Relaxed structures: MgFeCr4O8

One point defect at a time was put into MgFeCr4O8: Cr vacancy (site 1 of 2); Cr vacancy (site 2 of 2); H interstitial. The perfect cell has 28 atoms. Its lattice was held, and the atoms relaxed.

MgFeCr4O8 (Imm2), spin-polarized, relaxed in r2SCAN:
{"group": "Imm2", "cell": {"a": 5.937, "b": 5.967, "c": 8.197}, "sites": [["Cr", "4c", 0.249, 0.5, 0.1252], ["Cr", "4d", 0, 0.2504, 0.3749], ["Fe", "2b", 0, 0.5, 0.7428], ["Mg", "2a", 0, 0, 0.0003], ["O", "4c", 0.2235, 0.5, 0.3683], ["O", "4c", 0.2241, 0, 0.3832], ["O", "4d", 0, 0.2208, 0.6188], ["O", "4d", 0, 0.2756, 0.133]]}

A neutral Cr vacancy (site 1 of 2) in MgFeCr4O8 (Imm2), 28-atom cell, spin-polarized, relaxed in PBEsol:
27
Lattice="0 4.1707 4.1707 0 4.1864 -4.1864 -8.1208 0 0" pbc="T T T"
Mg -0.008 4.154 -4.154
O -5.239 3.317 -3.317
Cr -5.042 5.212 -3.151
O -0.876 2.926 -2.926
Fe -6.09 2.145 -2.145
O -5.134 5.344 -1.174
Cr -3.036 1.077 -1.077
O -1.062 1.141 -1.141
Cr -1.039 3.125 -1.082
Cr -7.115 5.238 -1.067
O -5.038 0.982 -0.982
O -2.893 2.943 -0.993
O -1.016 5.128 -0.957
Cr -5.042 7.322 -1.041
O -7.142 3.237 -0.948
Mg -4.02 4.173 -0.002
O -3.165 1.096 0.932
O -0.949 3.228 0.943
O -7.142 5.119 0.933
Cr -1.039 5.253 1.046
Cr -7.094 3.12 1.05
O -7.045 1.171 1.159
O -5.15 3.012 1.159
O -2.893 5.164 1.228
Fe -2.107 2.118 2.053
O -7.045 3.011 2.999
O -3.165 3.238 3.075

A neutral Cr vacancy (site 1 of 2) in MgFeCr4O8 (Imm2), 28-atom cell, spin-polarized, relaxed in r2SCAN:
27
Lattice="0 4.1983 4.1983 0 4.219 -4.219 -8.1973 0 0" pbc="T T T"
Mg -0.012 4.194 -4.194
O -5.289 3.307 -3.307
Cr -5.093 5.251 -3.163
O -0.893 2.967 -2.967
Fe -6.148 2.15 -2.15
O -1.076 1.156 -1.156
O -5.183 5.369 -1.171
Cr -3.056 1.092 -1.092
Cr -1.067 3.149 -1.109
Cr -7.17 5.28 -1.082
Cr -5.093 7.361 -1.053
O -5.079 0.987 -0.987
O -2.939 2.969 -0.999
O -7.21 3.254 -0.961
O -1.008 5.183 -0.984
Mg -4.065 4.193 0.005
O -3.171 1.107 0.93
O -0.952 3.252 0.946
O -7.21 5.159 0.944
Cr -1.067 5.307 1.049
Cr -7.158 3.138 1.06
O -7.11 1.171 1.164
O -5.203 3.033 1.165
O -2.939 5.197 1.23
Fe -2.12 2.14 2.059
O -7.11 3.034 3.027
O -3.171 3.268 3.091

A neutral Cr vacancy (site 2 of 2) in MgFeCr4O8 (Imm2), 28-atom cell, spin-polarized, relaxed in PBEsol:
27
Lattice="0 4.1707 4.1707 0 4.1864 -4.1864 -8.1208 0 0" pbc="T T T"
Cr -3.055 3.143 -3.138
O -4.999 3.268 -3.091
O -1.056 3.013 -3.011
Fe -6.038 2.157 -2.029
O -1.056 1.176 -1.174
O -2.967 3.031 -1.155
O -5.229 5.165 -1.245
Cr -1.033 3.131 -1.055
Cr -7.043 5.279 -1.069
Cr -3.055 1.048 -1.044
O -7.209 3.234 -0.953
O -0.997 5.105 -0.952
O -4.999 1.095 -0.918
Mg -4.113 4.185 -0.002
O -0.997 3.235 0.918
O -7.119 5.134 0.947
Cr -5.068 1.003 1.003
O -3.092 0.987 0.987
O -5.229 2.941 0.978
Cr -0.997 5.221 1.034
O -7.034 1.131 1.131
Cr -7.043 3.118 1.092
O -2.967 5.338 1.152
Fe -2.041 2.129 2.129
O -7.233 2.913 2.913
O -2.904 3.291 3.291
Mg -8.108 4.143 4.143

A neutral Cr vacancy (site 2 of 2) in MgFeCr4O8 (Imm2), 28-atom cell, spin-polarized, relaxed in r2SCAN:
27
Lattice="0 4.1983 4.1983 0 4.219 -4.219 -8.1973 0 0" pbc="T T T"
O -5.051 3.278 -3.105
O -1.071 3.042 -3.041
Fe -6.09 2.169 -2.05
O -1.071 1.178 -1.177
O -2.987 3.049 -1.17
O -5.285 5.2 -1.223
Cr -1.039 3.15 -1.069
Cr -7.093 5.332 -1.075
O -7.266 3.267 -0.952
O -0.993 5.156 -0.971
O -5.051 1.114 -0.94
Mg -4.143 4.202 -0.017
O -0.993 3.248 0.937
Cr -5.139 1.032 1.032
O -3.118 0.983 0.983
O -5.285 2.996 0.981
O -7.199 5.183 0.964
Cr -1.021 5.266 1.047
Cr -3.089 7.347 1.028
Cr -7.093 3.144 1.113
O -2.997 5.36 1.141
O -7.119 1.151 1.151
Fe -2.048 2.125 2.125
O -7.3 2.946 2.946
Cr -3.089 5.247 3.128
O -2.919 3.271 3.271
Mg -8.194 4.181 4.181

A neutral H interstitial in MgFeCr4O8 (Imm2), 28-atom cell, spin-polarized, relaxed in PBEsol:
29
Lattice="0 4.1707 4.1707 0 4.1864 -4.1864 -8.1208 0 0" pbc="T T T"
O -5.043 3.258 -3.25
O -1.075 3.045 -3.01
Fe -6.054 2.109 -2.077
O -2.977 3.017 -1.169
O -5.115 5.34 -1.166
O -1.075 1.176 -1.141
Cr -0.996 3.15 -1.036
Cr -7.068 5.24 -1.031
O -5.043 0.936 -0.928
O -7.141 3.257 -0.929
O -0.941 5.11 -0.912
Mg -8.12 0.034 0.034
Mg -4.048 4.168 -0.018
O -3.167 0.881 0.881
O -0.941 3.274 0.924
O -7.144 5.134 0.948
Cr -5.137 1.043 1.043
Cr -3.055 7.277 1.036
Cr -7.068 3.155 1.054
Cr -0.993 5.24 1.053
O -2.984 5.325 1.138
O -7.071 1.183 1.183
O -5.115 3.02 1.154
H -2.558 1.488 1.488
Fe -1.554 2.497 2.497
O -7.046 3.037 3.037
Cr -5.065 3.132 3.132
Cr -3.055 5.223 3.091
O -3.112 3.246 3.246

A neutral H interstitial in MgFeCr4O8 (Imm2), 28-atom cell, spin-polarized, relaxed in r2SCAN:
29
Lattice="0 4.1983 4.1983 0 4.219 -4.219 -8.1973 0 0" pbc="T T T"
O -5.08 3.292 -3.282
O -1.095 3.076 -3.043
Fe -6.091 2.127 -2.092
O -3.01 3.048 -1.171
O -5.17 5.37 -1.174
O -1.095 1.176 -1.143
Cr -1.015 3.169 -1.05
Cr -7.14 5.277 -1.041
O -5.08 0.937 -0.927
O -7.22 3.285 -0.934
O -0.927 5.141 -0.906
Mg -0.005 0.035 0.035
Mg -4.081 4.205 -0.014
O -3.208 0.889 0.889
O -0.927 3.312 0.922
O -7.209 5.166 0.947
Cr -3.083 7.334 1.041
Cr -5.18 1.055 1.055
Cr -7.14 3.178 1.058
Cr -0.995 5.281 1.062
O -3.007 5.364 1.145
O -7.128 1.184 1.184
O -5.17 3.045 1.151
H -2.591 1.487 1.487
Fe -1.582 2.482 2.482
O -7.107 3.059 3.059
Cr -5.116 3.147 3.147
Cr -3.083 5.26 3.115
O -3.155 3.285 3.285
